Relaxed structures: GeSSe

In GeSSe, one Se atom in 9 was replaced by P, As or Sb. All runs used one cell of 27 atoms, in which the atoms and the lattice relaxed.

GeSSe (P3m1), relaxed in PBE+D3(BJ) (GPAW):
{"group": "P3m1", "cell": {"a": 3.509, "c": 5.83}, "sites": [["Ge", "1b", "1/3", "2/3", 0.0078], ["S", "1c", "2/3", "1/3", 0.2451], ["Se", "1a", 0, 0, 0.7471]]}

P substituting for Se in GeSSe (P3m1), 1 in 9, relaxed in PBE+D3(BJ) (GPAW):
{"group": "R3m", "cell": {"a": 10.395, "c": 17.796}, "sites": [["Ge", "9b", 0.1074, 0.2148, 0.6591], ["Ge", "9b", 0.1096, 0.5548, 0.9971], ["Ge", "9b", 0.111, 0.5555, 0.6672], ["P", "3a", 0, 0, 0.7435], ["S", "9b", 0.219, 0.4379, 0.2468], ["S", "9b", 0.2209, 0.1104, 0.9212], ["S", "9b", 0.2215, 0.4429, 0.9205], ["Se", "3a", 0, 0, 0.0881], ["Se", "3a", 0, 0, 0.4185], ["Se", "18c", 0.0059, 0.3381, 0.419]]}

As substituting for Se in GeSSe (P3m1), 1 in 9, relaxed in PBE+D3(BJ) (GPAW):
{"group": "R3m", "cell": {"a": 10.422, "c": 17.79}, "sites": [["As", "3a", 0, 0, 0.751], ["Ge", "9b", 0.109, 0.218, 0.6567], ["Ge", "9b", 0.1102, 0.5551, 0.9986], ["Ge", "9b", 0.1104, 0.5552, 0.6672], ["S", "9b", 0.2187, 0.4374, 0.2464], ["S", "9b", 0.22, 0.11, 0.9203], ["S", "9b", 0.2218, 0.4436, 0.9212], ["Se", "3a", 0, 0, 0.0869], ["Se", "3a", 0, 0, 0.4189], ["Se", "18c", 0.0059, 0.3392, 0.4187]]}

Sb substituting for Se in GeSSe (P3m1), 1 in 9, relaxed in PBE+D3(BJ) (GPAW):
27
Lattice="-5.2253 -2.8973 6.0391 0.0112 6.2694 6.2873 -5.2984 2.9266 -6.088" pbc="T T T"
Sb -6.397 2.49 -1.763
Ge -3.506 2.023 -0.056
Ge -5.179 5.361 0.525
Ge -6.868 2.142 0.808
S -1.774 1.08 1.347
S -8.788 1.079 1.427
S -3.518 4.13 1.549
S -5.223 0.821 1.599
S -5.205 7.325 1.705
S -7.032 4.188 1.787
Se -3.598 0.32 4.395
Se -6.962 0.27 4.505
Se -6.911 6.192 4.515
Se -8.805 3.244 4.709
Se -5.177 3.262 4.667
Se -3.422 6.176 4.665
Se -1.533 3.003 4.839
Ge -5.241 -0.821 6.02
Ge -6.981 2.219 6.146
Ge -3.497 2.228 6.235
Ge -5.179 5.244 6.232
Ge -8.672 5.347 6.204
Ge -1.718 5.303 6.278
S -5.244 1.153 7.524
S -6.952 4.248 7.566
S -3.439 4.221 7.645
Se -5.173 3.397 10.793
